Relaxed structures: SiC

The crystal structure of SiC was changed from P3m1 to P63mc (form 1), zinc blende, P63mc (form 2) or wurtzite. The composition was held, and the atoms and the lattice relaxed within each structure's symmetry.

SiC (P3m1), unstable to distortion according to a learned potential, relaxed in rev-vdW-DF2 (VASP):
{"group": "P3m1", "cell": {"a": 2.779, "c": 19.276}, "sites": [["C", "1a", 0, 0, 0.0149], ["C", "1a", 0, 0, 0.5074], ["C", "1b", "1/3", "2/3", 0.0384], ["C", "1b", "1/3", "2/3", 0.5344], ["C", "1b", "1/3", "2/3", 0.6137], ["C", "1c", "2/3", "1/3", 0.3704], ["Si", "1a", 0, 0, 0.4085], ["Si", "1a", 0, 0, 0.911], ["Si", "1b", "1/3", "2/3", 0.1421], ["Si", "1c", "2/3", "1/3", 0.2731], ["Si", "1c", "2/3", "1/3", 0.656], ["Si", "1c", "2/3", "1/3", 0.7801]]}
